Relaxed structures: YSc2In2N5

In YSc2In2N5, one In atom in 6 was replaced by Al or Pb. All runs used one cell of 30 atoms, in which the atoms and the lattice relaxed.

Al substituting for In in YSc2In2N5 (R-3m), 1 in 6, relaxed in PBE (VASP):
30
Lattice="4.9589 -2.8631 0 0 -5.7261 0 0 1.9087 -13.1683" pbc="T T T"
N 3.306 -5.726 -11.825
N 1.653 -2.863 -11.825
N 0 0 -11.823
In 1.652 -4.772 -10.46
In 0 -1.908 -10.458
In 3.307 -1.909 -10.46
N 0 -3.818 -9.076
N 3.304 -3.817 -9.076
N 1.655 -0.954 -9.076
Sc 3.305 -5.727 -7.847
Sc 1.654 -2.864 -7.847
Sc 0 0.002 -7.847
N 0 -1.909 -6.566
N 1.653 -4.772 -6.541
N 3.306 -1.909 -6.541
Sc 0 -3.797 -5.264
Sc 3.324 -3.828 -5.264
Sc 1.635 -0.965 -5.264
N 3.418 -5.661 -3.999
N 1.541 -2.798 -3.999
N 0 -0.13 -3.998
In 1.653 -4.772 -2.732
Al 0 -1.909 -2.734
In 3.306 -1.909 -2.732
N 3.399 -3.871 -1.455
N 0 -3.71 -1.456
N 1.56 -1.008 -1.455
Y 3.306 -5.726 -0.05
Y 1.653 -2.863 -0.05
Y 0 0 -0.05

Pb substituting for In in YSc2In2N5 (R-3m), 1 in 6, spin-polarized, relaxed in PBE (VASP):
30
Lattice="5.0207 -2.8988 0 0 -5.7976 0 0 1.9326 -13.3994" pbc="T T T"
Y 0 -3.868 -13.352
Y 3.35 -3.863 -13.352
Y 1.671 -0.965 -13.352
N 3.347 -5.798 -11.973
N 1.674 -2.899 -11.973
N 0 0 -11.978
In 1.676 -4.83 -10.611
In 0 -1.935 -10.61
In 3.345 -1.931 -10.611
N 0 -3.865 -9.241
N 3.349 -3.865 -9.241
N 1.672 -0.966 -9.241
Sc 3.343 -5.8 -8.015
Sc 1.677 -2.901 -8.015
Sc 0 0.005 -8.017
N 1.674 -4.831 -6.738
N 0 -1.933 -6.714
N 3.347 -1.932 -6.738
Sc 0 -3.87 -5.446
Sc 3.343 -3.863 -5.446
Sc 1.677 -0.964 -5.446
N 3.28 -5.837 -4.226
N 1.741 -2.938 -4.226
N 0 0.078 -4.226
In 1.674 -4.831 -2.771
Pb 0 -1.933 -2.777
In 3.347 -1.933 -2.771
N 0 -3.925 -1.327
N 3.295 -3.835 -1.327
N 1.726 -0.936 -1.327
